Al4TeSe5 (C2)

This crystal was derived from Sc2Te3 (R-3c) by replacing 83.3% of the Te by Se in an ordered pattern, then replacing Sc by Al.

Method
PBEsol: plane-wave DFT (VASP), gave the structure
G0W0@HSE06: many-body GW (VASP), at the PBEsol geometry
MACE-MPA-0: machine-learned potential, relaxed for itself

Computing times, on virtual CPUs of a shared Intel Xeon server
Method | k-points | One run
PBEsol (VASP) | 5×5×5 | 2.5 min on 1 CPU
r2SCAN (VASP) | 5×5×5 | 4.2 min on 1 CPU
HSE06 (VASP) | 3×3×3 | 4.3 min on 6 CPUs
HSE03 (VASP) | 3×3×3 | 4.6 min on 6 CPUs
G0W0@HSE06 (VASP) | 3×3×3 | 72 min on 16 CPUs
evGW0@PBEsol (VASP) | 3×3×3 | 32 min on 16 CPUs
G0W0+BSE (VASP) | 5×5×5 | 24 min on 16 CPUs
MACE-MPA-0 | n/a | under 1 s on 1 CPU
One run is the wall time to compute the 10-atom cell from scratch, at fixed geometry with those k-points, plus any analysis of its bands, orbitals and charges, which differs between methods. The time of a method with +BSE in its name includes its semilocal bands and screening, but not the run whose gap it borrows.

The G0W0@HSE06 gap is rough, as its basis and k-mesh aren't fully converged. Spin-orbit coupling is left out of the properties listed below, though the crystal holds Te. Optical values are for the mean permittivity over polarisations, from direct transitions, broadened by 0.1 eV or more, and lack excitons, local fields and phonons. They have a k-mesh of their own (8×8×8), which can leave them a few per cent off. For G0W0@HSE06 they come from the transitions of PBEsol, all moved by the difference between the direct gaps, which can jump by a few tenths of an eV where that gap changes its k-point or its bands. The onset of absorption is not the band gap. In tests on known crystals, it was typically 23% too low in PBEsol and 8% too low in r2SCAN. In tests on transparent crystals, the index at 589 nm was typically 11% too high in PBEsol and 6% too high in r2SCAN.

Structure
The crystal is monoclinic (C2). Its primitive cell in POSCAR format:
Al4TeSe5
1.0
-3.9208 0 5.8594
1.7177 -3.2389 5.8492
1.7177 3.2389 5.8492
Al Se Te
4 5 1
Direct
0.6394 0.6476 0.6597
0.326 0.3668 0.3483
0.8606 0.8403 0.8524
0.174 0.1517 0.1332
0.05 0.4444 0.7531
0.9435 0.5493 0.2534
0.25 0.9437 0.5563
0.45 0.7469 0.0556
0.5565 0.2466 0.9507
0.75 0.0626 0.4374

Stability
At 0 K, PBEsol finds no imaginary vibration at the zone centre.

Properties
Band gap (eV): PBEsol gives 0.83, G0W0@HSE06 gives 2.14
Formation energy (eV/atom): PBEsol gives −0.712, MACE-MPA-0 gives −0.678
Volume per atom (Å³): PBEsol gives 21.38, MACE-MPA-0 gives 21.88
Onset of strong absorption (10 per μm), in eV: PBEsol gives 2.31, G0W0@HSE06 gives 3.46
Reflectance at 589 nm (%): PBEsol gives 36.7, G0W0@HSE06 gives 28.2
Refractive index at 589 nm: PBEsol gives 4.05, G0W0@HSE06 gives 3.27

In PBEsol the gap is indirect; the valence edge is mainly Se p and Te p; the conduction edge is mainly Al s and Se s. The self-consistent evGW0@PBEsol in the program VASP gives a band gap of 1.85 eV.